Relaxed structures: ZnSnAs2

The crystal structure of ZnSnAs2 was changed from P3m1 to I-42d, R3m or P-4m2. The composition was held, and the atoms and the lattice relaxed within each structure's symmetry.

ZnSnAs2 (R3m), relaxed in PBE (GPAW):
{"group": "R3m", "cell": {"a": 4.204, "c": 20.544}, "sites": [["As", "3a", 0, 0, 0.0101], ["As", "3a", 0, 0, 0.4921], ["Sn", "3a", 0, 0, 0.8832], ["Zn", "3a", 0, 0, 0.3646]]}
